Relaxed structures: ScCr5

In ScCr5, a fraction x of the Cr atoms was replaced by W. Every composition used one cell of 6 atoms with 5 of these sites, and the atoms and the lattice relaxed.

ScCr5 (C2/m), relaxed in r2SCAN+rVV10:
{"group": "C2/m", "cell": {"a": 9.403, "b": 2.894, "c": 5.863, "beta": 108.77}, "sites": [["Cr", "2c", 0, 0, 0.5], ["Cr", "4i", 0.1752, 0.5, 0.823], ["Cr", "4i", 0.1793, 0.5, 0.3527], ["Sc", "2a", 0, 0, 0]]}

ScCr3W2 (Cm), relaxed in PBEsol:
{"group": "Cm", "cell": {"a": 9.654, "b": 3.011, "c": 6.086, "beta": 108.67}, "sites": [["Cr", "2a", 0.3298, 0, 0.6514], ["Cr", "2a", 0.3299, 0, 0.1785], ["Cr", "2a", 0.4967, 0.5, 0.4973], ["Sc", "2a", 0.4924, 0.5, 0.997], ["W", "2a", 0.1741, 0.5, 0.8279], ["W", "2a", 0.1772, 0.5, 0.3479]]}

ScCr3W2 (Cm), relaxed in r2SCAN+rVV10:
{"group": "Cm", "cell": {"a": 9.695, "b": 3.026, "c": 6.114, "beta": 108.73}, "sites": [["Cr", "2a", 0.3294, 0, 0.1793], ["Cr", "2a", 0.3298, 0, 0.6501], ["Cr", "2a", 0.4968, 0.5, 0.4975], ["Sc", "2a", 0.4916, 0.5, 0.9968], ["W", "2a", 0.1744, 0.5, 0.8275], ["W", "2a", 0.178, 0.5, 0.3488]]}

ScCr3W2 (Cm), relaxed in HSE06:
{"group": "Cm", "cell": {"a": 9.72, "b": 3.027, "c": 6.117, "beta": 108.72}, "sites": [["Cr", "2a", 0.3295, 0, 0.1814], ["Cr", "2a", 0.3306, 0, 0.6488], ["Cr", "2a", 0.4966, 0.5, 0.4982], ["Sc", "2a", 0.4884, 0.5, 0.9966], ["W", "2a", 0.1738, 0.5, 0.825], ["W", "2a", 0.1812, 0.5, 0.35]]}

ScCr2W3 (Cm), relaxed in PBEsol:
{"group": "Cm", "cell": {"a": 9.919, "b": 3.048, "c": 6.145, "beta": 108.23}, "sites": [["Cr", "2a", 0.1731, 0.5, 0.3464], ["Cr", "2a", 0.1734, 0.5, 0.8282], ["Sc", "2a", 0.0071, 0, 0.0036], ["W", "2a", 0.0039, 0, 0.5021], ["W", "2a", 0.3211, 0, 0.656], ["W", "2a", 0.3213, 0, 0.1636]]}

ScCr2W3 (Cm), relaxed in r2SCAN+rVV10:
{"group": "Cm", "cell": {"a": 9.971, "b": 3.058, "c": 6.167, "beta": 108.2}, "sites": [["Cr", "2a", 0.1732, 0.5, 0.3471], ["Cr", "2a", 0.174, 0.5, 0.828], ["Sc", "2a", 0.0077, 0, 0.0039], ["W", "2a", 0.0042, 0, 0.5023], ["W", "2a", 0.3203, 0, 0.6553], ["W", "2a", 0.3206, 0, 0.1634]]}

ScCr2W3 (Cm), relaxed in HSE06:
{"group": "Cm", "cell": {"a": 10.031, "b": 3.051, "c": 6.162, "beta": 108.04}, "sites": [["Cr", "2a", 0.1733, 0.5, 0.3471], ["Cr", "2a", 0.174, 0.5, 0.8277], ["Sc", "2a", 0.0095, 0, 0.0045], ["W", "2a", 0.0064, 0, 0.5039], ["W", "2a", 0.3177, 0, 0.6546], ["W", "2a", 0.319, 0, 0.1622]]}

ScCrW4 (Cm), relaxed in PBEsol:
{"group": "Cm", "cell": {"a": 10.024, "b": 3.11, "c": 6.293, "beta": 108.59}, "sites": [["Cr", "2a", 0.1745, 0.5, 0.3457], ["Sc", "2a", 0.0029, 0, 0.0081], ["W", "2a", 0.0019, 0, 0.4965], ["W", "2a", 0.1717, 0.5, 0.8279], ["W", "2a", 0.3234, 0, 0.1715], ["W", "2a", 0.3257, 0, 0.6502]]}

ScCrW4 (Cm), relaxed in r2SCAN+rVV10:
{"group": "Cm", "cell": {"a": 10.067, "b": 3.121, "c": 6.318, "beta": 108.66}, "sites": [["Cr", "2a", 0.1746, 0.5, 0.3464], ["Sc", "2a", 0.0032, 0, 0.0086], ["W", "2a", 0.0019, 0, 0.4966], ["W", "2a", 0.1722, 0.5, 0.8275], ["W", "2a", 0.3227, 0, 0.1717], ["W", "2a", 0.3252, 0, 0.6493]]}

ScCrW4 (Cm), relaxed in HSE06:
{"group": "Cm", "cell": {"a": 10.093, "b": 3.122, "c": 6.337, "beta": 108.74}, "sites": [["Cr", "2a", 0.1745, 0.5, 0.3466], ["Sc", "2a", 0.0041, 0, 0.0101], ["W", "2a", 0.0029, 0, 0.4969], ["W", "2a", 0.173, 0.5, 0.8272], ["W", "2a", 0.3213, 0, 0.1723], ["W", "2a", 0.3241, 0, 0.6469]]}

ScW5 (C2/m), relaxed in r2SCAN+rVV10:
{"group": "C2/m", "cell": {"a": 10.167, "b": 3.173, "c": 6.406, "beta": 108.58}, "sites": [["Sc", "2a", 0, 0, 0], ["W", "2c", 0, 0, 0.5], ["W", "4i", 0.1722, 0.5, 0.3438], ["W", "4i", 0.1738, 0.5, 0.8312]]}
